Relaxed structures: PbTiO3

A uniaxial stress strained PbTiO3 along [0001]. Positive strain is tensile. The atoms and the rest of the lattice relaxed, so that the only stress is the imposed one.

PbTiO3 (R3m), relaxed in r2SCAN (VASP):
{"group": "R3m", "cell": {"a": 5.572, "c": 6.928}, "sites": [["O", "9b", 0.0052, 0.5026, 0.976], ["Pb", "3a", 0, 0, 0.0325], ["Ti", "3a", 0, 0, 0.5106]]}

PbTiO3 (R3m), -2% uniaxial strain along [0001], relaxed in PBEsol (VASP):
{"group": "R3m", "cell": {"a": 5.581, "c": 6.759}, "sites": [["O", "9b", 0.1689, 0.3379, 0.3541], ["Pb", "3a", 0, 0, 0.9767], ["Ti", "3a", 0, 0, 0.4899]]}

PbTiO3 (R3m), -2% uniaxial strain along [0001], relaxed in PBE (Quantum ESPRESSO):
{"group": "R3m", "cell": {"a": 5.653, "c": 6.905}, "sites": [["O", "9b", 0.168, 0.3361, 0.3576], ["Pb", "3a", 0, 0, 0.9698], ["Ti", "3a", 0, 0, 0.4862]]}

PbTiO3 (R3m), -1% uniaxial strain along [0001], relaxed in PBEsol (VASP):
{"group": "R3m", "cell": {"a": 5.571, "c": 6.828}, "sites": [["O", "9b", 0.0046, 0.5023, 0.9782], ["Pb", "3a", 0, 0, 0.0259], ["Ti", "3a", 0, 0, 0.5106]]}

PbTiO3 (R3m), -1% uniaxial strain along [0001], relaxed in PBE (Quantum ESPRESSO):
{"group": "R3m", "cell": {"a": 5.645, "c": 6.976}, "sites": [["O", "9b", 0.0027, 0.5013, 0.9745], ["Pb", "3a", 0, 0, 0.033], ["Ti", "3a", 0, 0, 0.5145]]}

PbTiO3 (R3m), +1% uniaxial strain along [0001], relaxed in PBEsol (VASP):
{"group": "R3m", "cell": {"a": 5.552, "c": 6.966}, "sites": [["O", "9b", 0.0046, 0.5023, 0.9762], ["Pb", "3a", 0, 0, 0.0311], ["Ti", "3a", 0, 0, 0.5115]]}

PbTiO3 (R3m), +1% uniaxial strain along [0001], relaxed in PBE (Quantum ESPRESSO):
{"group": "R3m", "cell": {"a": 5.631, "c": 7.117}, "sites": [["O", "9b", 0.0024, 0.5012, 0.9727], ["Pb", "3a", 0, 0, 0.0378], ["Ti", "3a", 0, 0, 0.5153]]}

PbTiO3 (R3m), +2% uniaxial strain along [0001], relaxed in PBEsol (VASP):
{"group": "R3m", "cell": {"a": 5.544, "c": 7.035}, "sites": [["O", "9b", 0.0045, 0.5023, 0.9752], ["Pb", "3a", 0, 0, 0.0335], ["Ti", "3a", 0, 0, 0.512]]}

PbTiO3 (R3m), +2% uniaxial strain along [0001], relaxed in PBE (Quantum ESPRESSO):
{"group": "R3m", "cell": {"a": 5.625, "c": 7.187}, "sites": [["O", "9b", 0.0023, 0.5011, 0.9718], ["Pb", "3a", 0, 0, 0.0401], ["Ti", "3a", 0, 0, 0.5157]]}

PbTiO3 (R3m), +2% uniaxial strain along [0001], relaxed in r2SCAN (VASP):
{"group": "R3m", "cell": {"a": 5.557, "c": 7.064}, "sites": [["O", "9b", 0.0049, 0.5025, 0.9741], ["Pb", "3a", 0, 0, 0.0372], ["Ti", "3a", 0, 0, 0.5115]]}

PbTiO3 (R3m), +2% uniaxial strain along [0001], other dimensions held, relaxed in PBEsol (VASP):
{"group": "R3m", "cell": {"a": 5.561, "c": 7.035}, "sites": [["O", "9b", 0.0042, 0.5021, 0.9748], ["Pb", "3a", 0, 0, 0.0344], ["Ti", "3a", 0, 0, 0.5124]]}

PbTiO3 (R3m), +2% uniaxial strain along [0001], other dimensions held, relaxed in PBE (Quantum ESPRESSO):
{"group": "R3m", "cell": {"a": 5.638, "c": 7.187}, "sites": [["O", "9b", 0.002, 0.501, 0.9715], ["Pb", "3a", 0, 0, 0.0407], ["Ti", "3a", 0, 0, 0.516]]}
